Computed properties of Ru2CoNiSi8 (R3m)

The starting structure is that of CoSi2 (Fm-3m), with 1/2 of the Co replaced by Ru and 1/4 of the Co replaced by Ni in one ordered arrangement.

Method
The geometry is from PBEsol (VASP, 450 eV cutoff) under symmetry constraints. Values from the machine-learned potential MACE-MPA-0 follow a separate relaxation.

Computing times, on virtual CPUs of a shared server
Method | k-points | One run
PBEsol (VASP) | 9×9×9 | 3.2 min on 4 CPUs
MACE-MPA-0 | n/a | under 1 s on 1 CPU
One run is the wall time to compute the 12-atom cell from scratch, at fixed geometry with those k-points, plus any analysis of its bands, orbitals and charges, which differs between methods.

A machine-learned potential finds that this structure, once disturbed, distorts and gains at least 46 meV per atom. The density of states is a broadened average over interpolated bands, and can be 20% or more from the value at the Fermi level itself. The properties listed below are for a state with no moment on Co or Ni.

Structure
data_Ru2CoNiSi8
_symmetry_space_group_name_H-M 'R3m'
_symmetry_Int_Tables_number 160
_cell_length_a 3.8
_cell_length_b 3.8
_cell_length_c 39.503
_cell_angle_alpha 90
_cell_angle_beta 90
_cell_angle_gamma 120
loop_
_atom_site_label
_atom_site_fract_x
_atom_site_fract_y
_atom_site_fract_z
Si1 0 0 0.0628
Si2 0 0 0.6893
Si3 0 0 0.804
Si4 0 0 0.4337
Si5 0 0 0.5588
Si6 0 0 0.1912
Si7 0 0 0.3158
Si8 0 0 0.9441
Co1 0 0 0.7464
Ni1 0 0 0.0033
Ru1 0 0 0.4965
Ru2 0 0 0.2541

Properties
Property | Method and value
Formation energy (eV/atom) | PBEsol gives −0.440, MACE-MPA-0 gives −0.359
Volume per atom (Å³) | PBEsol gives 13.72, MACE-MPA-0 gives 14.16
Bulk modulus (GPa) | MACE-MPA-0 gives 166
Density of states within 0.4 eV of E_F (states/eV per atom) | PBEsol gives 0.35

It has no band gap in PBEsol, and the states at the Fermi level are mainly Ru d and Si p.

Stability
At 0 K, MACE-MPA-0 finds it unstable, with imaginary vibration in a supercell of 48 atoms (down to 106i cm⁻¹).